Relaxed structures: ZrTiC2

Films of ZrTiC2 with (11-20) faces were cut to different thicknesses. Each has the bulk's composition, and bare surfaces. Indices refer to the conventional cell of the ordered crystal (R-3m). On the cubic axes of the simpler crystal in which Ti and Zr aren't told apart, (11-20) is of the type {110}. The in-plane lattice was held at the bulk's, and all atoms relaxed.

The (11-20) surface of ZrTiC2 (R-3m), 4.8 Å film, relaxed in PBEsol (GPAW):
12
Lattice="5.4804 -0.0001 0 -1.8466 5.1915 0 0 0 16.1837" pbc="T T F"
C 1.045 1.288 6.546
Zr -0.923 2.596 6.531
C 2.588 3.903 6.546
Ti 2.74 0 6.706
Zr 0 0 8.092
C 3.627 1.332 8.092
Ti 1.817 2.596 8.092
C 0.007 3.86 8.092
Ti 2.74 0 9.478
C 1.045 1.288 9.638
C 2.588 3.903 9.638
Zr -0.923 2.596 9.653

The (11-20) surface of ZrTiC2 (R-3m), 6.4 Å film, relaxed in PBEsol (GPAW):
16
Lattice="5.4804 -0.0001 0 -1.8466 5.1915 0 0 0 17.7755" pbc="T T F"
Zr -0.923 2.596 6.525
C 1.051 1.279 6.603
C 2.583 3.913 6.603
Ti 2.74 0 6.766
Ti 1.817 2.596 7.948
Zr 0 0 8.036
C 3.622 1.334 7.991
C 0.012 3.858 7.991
Zr -0.923 2.596 9.74
Ti 2.74 0 9.828
C 0.936 1.262 9.784
C 2.698 3.929 9.784
Ti 1.817 2.596 11.009
C 3.507 1.317 11.172
C 0.127 3.874 11.172
Zr 0 0 11.251

The (11-20) surface of ZrTiC2 (R-3m), 8.0 Å film, relaxed in PBEsol (GPAW):
20
Lattice="5.4804 -0.0001 0 -1.8466 5.1915 0 0 0 19.3673" pbc="T T F"
C 1.056 1.292 6.547
Zr -0.923 2.596 6.535
C 2.578 3.9 6.547
Ti 2.74 0 6.735
C 3.608 1.308 8.036
C 0.026 3.883 8.036
Zr 0 0 8.065
Ti 1.817 2.596 8.073
Ti 2.74 0 9.684
C 0.986 1.31 9.684
Zr -0.923 2.596 9.684
C 2.648 3.881 9.684
Zr 0 0 11.303
C 3.608 1.308 11.331
Ti 1.817 2.596 11.295
C 0.026 3.883 11.331
Ti 2.74 0 12.632
C 1.056 1.292 12.82
Zr -0.923 2.596 12.833
C 2.578 3.9 12.82

The (11-20) surface of ZrTiC2 (R-3m), 9.6 Å film, relaxed in PBEsol (GPAW):
24
Lattice="5.4804 -0.0001 0 -1.8466 5.1915 0 0 0 20.9592" pbc="T T F"
Zr -0.923 2.596 6.538
C 1.064 1.277 6.576
C 2.57 3.914 6.576
Ti 2.74 0 6.755
C 3.619 1.324 8.018
Ti 1.817 2.596 8.044
C 0.015 3.868 8.018
Zr 0 0 8.05
C 0.989 1.32 9.71
Zr -0.923 2.596 9.701
C 2.645 3.872 9.71
Ti 2.74 0 9.776
C 3.569 1.276 11.249
Ti 1.817 2.596 11.183
C 0.065 3.916 11.249
Zr 0 0 11.258
Ti 2.74 0 12.915
C 0.938 1.272 12.941
Zr -0.923 2.596 12.909
C 2.696 3.919 12.941
Ti 1.817 2.596 14.204
Zr 0 0 14.421
C 3.494 1.318 14.383
C 0.14 3.873 14.383
